Relaxed structures: MgZn3O4

In MgZn3O4, every Mg atom was replaced by Ca or Cd. Each began in the structure of MgZn3O4, and the atoms and the lattice relaxed within its symmetry.

MgZn3O4 (I-42m), relaxed in r2SCAN (VASP):
{"group": "I-42m", "cell": {"a": 4.561, "c": 9.106}, "sites": [["Mg", "2b", 0, 0, 0.5], ["O", "8i", 0.2482, 0.2482, 0.6241], ["Zn", "2a", 0, 0, 0], ["Zn", "4d", 0, 0.5, 0.25]]}

MgZn3O4 (I-42m), relaxed in TPSS (VASP):
{"group": "I-42m", "cell": {"a": 4.59, "c": 9.177}, "sites": [["Mg", "2b", 0, 0, 0.5], ["O", "8i", 0.248, 0.248, 0.624], ["Zn", "2a", 0, 0, 0], ["Zn", "4d", 0, 0.5, 0.25]]}

CaZn3O4 (I-42m), relaxed in PBEsol (VASP):
{"group": "I-42m", "cell": {"a": 4.754, "c": 9.175}, "sites": [["Ca", "2b", 0, 0, 0.5], ["O", "8i", 0.2281, 0.2281, 0.1353], ["Zn", "2a", 0, 0, 0], ["Zn", "4d", 0, 0.5, 0.25]]}

CaZn3O4 (I-42m), relaxed in TPSS (VASP):
{"group": "I-42m", "cell": {"a": 4.807, "c": 9.214}, "sites": [["Ca", "2b", 0, 0, 0.5], ["O", "8i", 0.2282, 0.2282, 0.1353], ["Zn", "2a", 0, 0, 0], ["Zn", "4d", 0, 0.5, 0.25]]}

CdZn3O4 (I-42m), relaxed in PBEsol (VASP):
{"group": "I-42m", "cell": {"a": 4.701, "c": 9.284}, "sites": [["Cd", "2b", 0, 0, 0.5], ["O", "8i", 0.2299, 0.2299, 0.1342], ["Zn", "2a", 0, 0, 0], ["Zn", "4d", 0, 0.5, 0.25]]}

CdZn3O4 (I-42m), relaxed in TPSS (VASP):
{"group": "I-42m", "cell": {"a": 4.744, "c": 9.343}, "sites": [["Cd", "2b", 0, 0, 0.5], ["O", "8i", 0.2297, 0.2297, 0.1343], ["Zn", "2a", 0, 0, 0], ["Zn", "4d", 0, 0.5, 0.25]]}

CdZn3O4 (I-42m), held on the lattice of MgZn3O4, relaxed in r2SCAN (VASP):
{"group": "I-42m", "cell": {"a": 4.561, "c": 9.106}, "sites": [["Cd", "2b", 0, 0, 0.5], ["O", "8i", 0.2287, 0.2287, 0.1348], ["Zn", "2a", 0, 0, 0], ["Zn", "4d", 0, 0.5, 0.25]]}

CdZn3O4 (I-42m), held on the lattice of MgZn3O4, relaxed in PBEsol (VASP):
{"group": "I-42m", "cell": {"a": 4.559, "c": 9.117}, "sites": [["Cd", "2b", 0, 0, 0.5], ["O", "8i", 0.2291, 0.2291, 0.1346], ["Zn", "2a", 0, 0, 0], ["Zn", "4d", 0, 0.5, 0.25]]}

CdZn3O4 (I-42m), held on the lattice of MgZn3O4, relaxed in TPSS (VASP):
{"group": "I-42m", "cell": {"a": 4.591, "c": 9.178}, "sites": [["Cd", "2b", 0, 0, 0.5], ["O", "8i", 0.2288, 0.2288, 0.1347], ["Zn", "2a", 0, 0, 0], ["Zn", "4d", 0, 0.5, 0.25]]}
